VRuB (Pmma)

The starting structure is that of TaRuB (Pmma), with Ta replaced by V.

VASP relaxed the atoms and the lattice in PBE, with PBE PAW potentials (B, V_pv, Ru_pv), a 520 eV cutoff, Gaussian smearing of 0.1 eV and 3×9×4 k-points along the computed cell's own vectors. The spins are collinear and spin–orbit coupling is left out, so no moment has an orbital part. An atom's moment is the part within a sphere round it, so the atoms' moments needn't add up to the cell's.

Computing times, on virtual CPUs of a shared Intel Xeon server
Method | k-points | Work | Runs | Total CPU time
PBE (VASP) | 3×9×4 | 1 cell of 18 atoms, relaxed | 4 | 2.5 h
A total includes any relaxation, mostly from another method's geometry, and further runs for band edges, spin states, other properties or references, whose cells and meshes can differ.

The PBE formation energy is against the pure elements, each relaxed by the same method, and has no fitted corrections. In a test on known compounds, such values lay typically 0.05 eV per atom from measured enthalpies, and over 0.18 in one case of ten. It doesn't show whether the crystal is stable against other compounds.

The crystal is orthorhombic (Pmma). Its 18-atom cell in fractional coordinates:
a, b, c = 10.598, 2.954, 6.218 Å; α, β, γ = 90°, 90°, 90°
B 0.0839 0.5 0.0531
B 0.9161 0.5 0.9469
B 0.4161 0.5 0.0531
B 0.5839 0.5 0.9469
B 0.25 0 0.5509
B 0.75 0 0.4491
V 0.9568 0 0.2094
V 0.0432 0 0.7906
V 0.5432 0 0.2094
V 0.4568 0 0.7906
V 0.25 0 0.1507
V 0.75 0 0.8493
Ru 0.12 0.5 0.4248
Ru 0.88 0.5 0.5752
Ru 0.38 0.5 0.4248
Ru 0.62 0.5 0.5752
Ru 0.25 0.5 0.8097
Ru 0.75 0.5 0.1903

Spin moments in μB, in the same order of atoms:
PBE: 0.00 0.00 0.00 0.00 0.00 0.00 0.00 0.00 0.00 0.00 0.00 0.00 0.00 0.00 0.00 0.00 0.00 0.00

Net spin moment of the 18-atom cell: PBE gives 0.00 μB
Formation energy: PBE gives −0.539 eV/atom
Volume: PBE gives 10.82 Å³ per atom

In PBE the state given has no atom with a moment of 0.1 μB or more, and no gap or one of under 0.1 eV. Its spins started with sizes of 2.5 μB on V. The crystal was first relaxed from a start with parallel spins, and two other patterns of signs were then tried at that geometry. Both ended with much the same moments as the first. An order that wasn't tried may lie lower. The relaxation kept the symmetry of the atoms and their starting spins. Any distortions of under 0.02 Å were then averaged out.